Relaxed structures: In3GaAs2Sb2

In In3GaAs2Sb2, every As atom was replaced by N or P. Each began in the structure of In3GaAs2Sb2, and the atoms and the lattice relaxed within its symmetry.

In3GaAs2Sb2 (C2/m), relaxed in r2SCAN-L (VASP):
{"group": "C2/m", "cell": {"a": 13.849, "b": 4.048, "c": 7.251, "beta": 102.27}, "sites": [["As", "4i", 0.1146, 0, 0.3846], ["Ga", "2d", 0, 0.5, 0.5], ["In", "2a", 0, 0, 0], ["In", "4i", 0.2343, 0.5, 0.2818], ["Sb", "4i", 0.1276, 0.5, 0.8572]]}

In3GaAs2Sb2 (C2/m), relaxed in r2SCAN+SOC (our DFT code):
{"group": "C2/m", "cell": {"a": 13.785, "b": 4.028, "c": 7.227, "beta": 102.24}, "sites": [["As", "4i", 0.1144, 0, 0.3854], ["Ga", "2d", 0, 0.5, 0.5], ["In", "2a", 0, 0, 0], ["In", "4i", 0.2341, 0.5, 0.2822], ["Sb", "4i", 0.128, 0.5, 0.8584]]}

In3GaAs2Sb2 (C2/m), relaxed in HSE06 (our DFT code):
{"group": "C2/m", "cell": {"a": 13.843, "b": 3.983, "c": 7.258, "beta": 102.84}, "sites": [["As", "4i", 0.1135, 0, 0.3818], ["Ga", "2d", 0, 0.5, 0.5], ["In", "2a", 0, 0, 0], ["In", "4i", 0.233, 0.5, 0.284], ["Sb", "4i", 0.129, 0.5, 0.8545]]}

In3GaAs2Sb2 (C2/m), relaxed in LDA (CP2K):
{"group": "C2/m", "cell": {"a": 13.655, "b": 3.937, "c": 7.163, "beta": 102.88}, "sites": [["As", "4i", 0.1114, 0, 0.3859], ["Ga", "2d", 0, 0.5, 0.5], ["In", "2a", 0, 0, 0], ["In", "4i", 0.2331, 0.5, 0.2826], ["Sb", "4i", 0.1301, 0.5, 0.8586]]}

In3GaN2Sb2 (C2/m), unstable to distortion according to a learned potential, relaxed in r2SCAN (our DFT code):
{"group": "C2/m", "cell": {"a": 12.866, "b": 3.635, "c": 7.214, "beta": 106.21}, "sites": [["Ga", "2d", 0, 0.5, 0.5], ["In", "2a", 0, 0, 0], ["In", "4i", 0.2164, 0.5, 0.3238], ["N", "4i", 0.138, 0, 0.3936], ["Sb", "4i", 0.1388, 0.5, 0.8499]]}

In3GaN2Sb2 (C2/m), unstable to distortion according to a learned potential, relaxed in PBEsol (our DFT code):
{"group": "C2/m", "cell": {"a": 12.636, "b": 3.585, "c": 7.231, "beta": 106.43}, "sites": [["Ga", "2d", 0, 0.5, 0.5], ["In", "2a", 0, 0, 0], ["In", "4i", 0.2117, 0.5, 0.3234], ["N", "4i", 0.1328, 0, 0.4018], ["Sb", "4i", 0.1437, 0.5, 0.8512]]}

In3GaN2Sb2 (C2/m), unstable to distortion according to a learned potential, relaxed in r2SCAN+SOC (our DFT code):
{"group": "C2/m", "cell": {"a": 12.868, "b": 3.637, "c": 7.205, "beta": 106.14}, "sites": [["Ga", "2d", 0, 0.5, 0.5], ["In", "2a", 0, 0, 0], ["In", "4i", 0.2163, 0.5, 0.3237], ["N", "4i", 0.1381, 0, 0.394], ["Sb", "4i", 0.1386, 0.5, 0.8501]]}

In3GaN2Sb2 (C2/m), unstable to distortion according to a learned potential, relaxed in HSE06 (our DFT code):
{"group": "C2/m", "cell": {"a": 12.842, "b": 3.603, "c": 7.269, "beta": 106.29}, "sites": [["Ga", "2d", 0, 0.5, 0.5], ["In", "2a", 0, 0, 0], ["In", "4i", 0.2148, 0.5, 0.3257], ["N", "4i", 0.1385, 0, 0.3972], ["Sb", "4i", 0.1402, 0.5, 0.8499]]}

In3GaN2Sb2 (C2/m), unstable to distortion according to a learned potential, relaxed in LDA (CP2K):
{"group": "C2/m", "cell": {"a": 12.564, "b": 3.572, "c": 7.155, "beta": 106.07}, "sites": [["Ga", "2d", 0, 0.5, 0.5], ["In", "2a", 0, 0, 0], ["In", "4i", 0.2127, 0.5, 0.3223], ["N", "4i", 0.1324, 0, 0.4006], ["Sb", "4i", 0.1419, 0.5, 0.8498]]}

In3GaP2Sb2 (C2/m), unstable to distortion according to a learned potential, relaxed in PBEsol (our DFT code):
{"group": "C2/m", "cell": {"a": 13.565, "b": 3.829, "c": 7.219, "beta": 104.56}, "sites": [["Ga", "2d", 0, 0.5, 0.5], ["In", "2a", 0, 0, 0], ["In", "4i", 0.2273, 0.5, 0.2962], ["P", "4i", 0.1098, 0, 0.3883], ["Sb", "4i", 0.1351, 0.5, 0.8598]]}

In3GaP2Sb2 (C2/m), unstable to distortion according to a learned potential, relaxed in r2SCAN-L (VASP):
{"group": "C2/m", "cell": {"a": 13.682, "b": 3.931, "c": 7.226, "beta": 103.54}, "sites": [["Ga", "2d", 0, 0.5, 0.5], ["In", "2a", 0, 0, 0], ["In", "4i", 0.2298, 0.5, 0.2945], ["P", "4i", 0.1152, 0, 0.386], ["Sb", "4i", 0.1305, 0.5, 0.8572]]}

In3GaP2Sb2 (C2/m), unstable to distortion according to a learned potential, relaxed in r2SCAN+SOC (our DFT code):
{"group": "C2/m", "cell": {"a": 13.634, "b": 3.917, "c": 7.198, "beta": 103.41}, "sites": [["Ga", "2d", 0, 0.5, 0.5], ["In", "2a", 0, 0, 0], ["In", "4i", 0.2294, 0.5, 0.2939], ["P", "4i", 0.1148, 0, 0.3872], ["Sb", "4i", 0.1307, 0.5, 0.8581]]}

In3GaP2Sb2 (C2/m), unstable to distortion according to a learned potential, relaxed in HSE06 (our DFT code):
{"group": "C2/m", "cell": {"a": 13.651, "b": 3.876, "c": 7.241, "beta": 104.0}, "sites": [["Ga", "2d", 0, 0.5, 0.5], ["In", "2a", 0, 0, 0], ["In", "4i", 0.2286, 0.5, 0.2966], ["P", "4i", 0.1135, 0, 0.382], ["Sb", "4i", 0.1325, 0.5, 0.8542]]}

In3GaP2Sb2 (C2/m), unstable to distortion according to a learned potential, relaxed in LDA (CP2K):
{"group": "C2/m", "cell": {"a": 13.479, "b": 3.826, "c": 7.145, "beta": 104.09}, "sites": [["Ga", "2d", 0, 0.5, 0.5], ["In", "2a", 0, 0, 0], ["In", "4i", 0.2285, 0.5, 0.295], ["P", "4i", 0.1107, 0, 0.3869], ["Sb", "4i", 0.1337, 0.5, 0.859]]}

In3GaP2Sb2 (C2/m), held on the lattice of In3GaAs2Sb2, relaxed in r2SCAN (our DFT code):
{"group": "C2/m", "cell": {"a": 13.807, "b": 4.017, "c": 7.237, "beta": 102.45}, "sites": [["Ga", "2d", 0, 0.5, 0.5], ["In", "2a", 0, 0, 0], ["In", "4i", 0.2304, 0.5, 0.2952], ["P", "4i", 0.1177, 0, 0.386], ["Sb", "4i", 0.1281, 0.5, 0.856]]}

In3GaP2Sb2 (C2/m), held on the lattice of In3GaAs2Sb2, relaxed in PBEsol (our DFT code):
{"group": "C2/m", "cell": {"a": 13.792, "b": 3.927, "c": 7.255, "beta": 103.65}, "sites": [["Ga", "2d", 0, 0.5, 0.5], ["In", "2a", 0, 0, 0], ["In", "4i", 0.2277, 0.5, 0.2966], ["P", "4i", 0.1126, 0, 0.3879], ["Sb", "4i", 0.1329, 0.5, 0.8583]]}

In3GaP2Sb2 (C2/m), held on the lattice of In3GaAs2Sb2, relaxed in r2SCAN+SOC (our DFT code):
{"group": "C2/m", "cell": {"a": 13.785, "b": 4.028, "c": 7.228, "beta": 102.24}, "sites": [["Ga", "2d", 0, 0.5, 0.5], ["In", "2a", 0, 0, 0], ["In", "4i", 0.2304, 0.5, 0.2952], ["P", "4i", 0.1177, 0, 0.3865], ["Sb", "4i", 0.1281, 0.5, 0.8567]]}

In3GaP2Sb2 (C2/m), held on the lattice of In3GaAs2Sb2, relaxed in HSE06 (our DFT code):
{"group": "C2/m", "cell": {"a": 13.845, "b": 3.982, "c": 7.263, "beta": 102.87}, "sites": [["Ga", "2d", 0, 0.5, 0.5], ["In", "2a", 0, 0, 0], ["In", "4i", 0.2303, 0.5, 0.298], ["P", "4i", 0.1172, 0, 0.3795], ["Sb", "4i", 0.129, 0.5, 0.8507]]}

In3GaP2Sb2 (C2/m), held on the lattice of In3GaAs2Sb2, relaxed in LDA (CP2K):
{"group": "C2/m", "cell": {"a": 13.655, "b": 3.937, "c": 7.164, "beta": 102.9}, "sites": [["Ga", "2d", 0, 0.5, 0.5], ["In", "2a", 0, 0, 0], ["In", "4i", 0.2293, 0.5, 0.2949], ["P", "4i", 0.1136, 0, 0.3868], ["Sb", "4i", 0.1313, 0.5, 0.8578]]}
